Crystal record: Zr2CrMn2Fe (C2/m)

Zr2CrMn2Fe was derived from Zr2CrMn3 (R-3m) by replacing 33.3% of the Mn by Fe in an ordered pattern.

How was it computed?
The geometry is from r2SCAN (500 eV cutoff) under symmetry constraints. Values from the machine-learned potential SevenNet-0 follow a separate relaxation.

Computing times, on virtual CPUs of a shared AMD EPYC server
Method | k-points | One run
r2SCAN | 9×9×9 | 2.1 min on 2 CPUs
r2SCAN+rVV10 | 9×9×9 | 79 s on 2 CPUs
SevenNet-0 | n/a | under 1 s on 1 CPU
PBEsol+DMFT (w2dynamics) | 8×8×8 | not given
One run is the wall time to compute the 6-atom cell from scratch, at fixed geometry with those k-points, plus any analysis of its bands, orbitals and charges, which differs between methods. DMFT's k-points and times are for primitive cells, which can have fewer atoms, and one run covers its bands and all the iterations of its loop.

r2SCAN tends to overstate a metal's moments. The formation energy's elemental references include antiferromagnetic fcc Mn. The spins were started parallel, and another order may lie lower.

Where are the atoms?
data_Zr2CrMn2Fe
_symmetry_space_group_name_H-M 'C2/m'
_symmetry_Int_Tables_number 12
_cell_length_a 8.686
_cell_length_b 5.255
_cell_length_c 5.037
_cell_angle_alpha 90
_cell_angle_beta 123.83
_cell_angle_gamma 90
loop_
_atom_site_label
_atom_site_fract_x
_atom_site_fract_y
_atom_site_fract_z
Cr1 0 0 0
Fe1 0 0 0.5
Mn1 0.25 0.25 0
Zr1 0.3749 0 0.6236

What is known of its stability?
At 0 K, r2SCAN finds no imaginary vibration at the zone centre. Its r2SCAN energy of mixing from Zr2CrMn3 and Zr2CrFe3 in the R-3m structure is −7 meV/atom.

What does the calculation predict?
Property | Method and value
Formation energy (eV/atom) | SevenNet-0 gives −0.204
Volume per atom (Å³) | SevenNet-0 gives 14.59
Bulk modulus (GPa) | SevenNet-0 gives 150

The hybrid HSE06 in a DFT program has no result, as its electronic state failed the program's own checks. Dynamical mean-field theory (PBEsol+DMFT in w2dynamics; U = 4.5 eV and J = 0.7 eV on Cr d; U = 6.6 eV and J = 0.82 eV on Fe d; U = 6 eV and J = 0.76 eV on Mn d) describes the paramagnet at 600 K. Such results depend on U and J. The paramagnet is a metal whose quasiparticles are damped, so its mass enhancement is rough. It has a mass enhancement of 2.6 and unscreened d moments of up to 1.7 μB.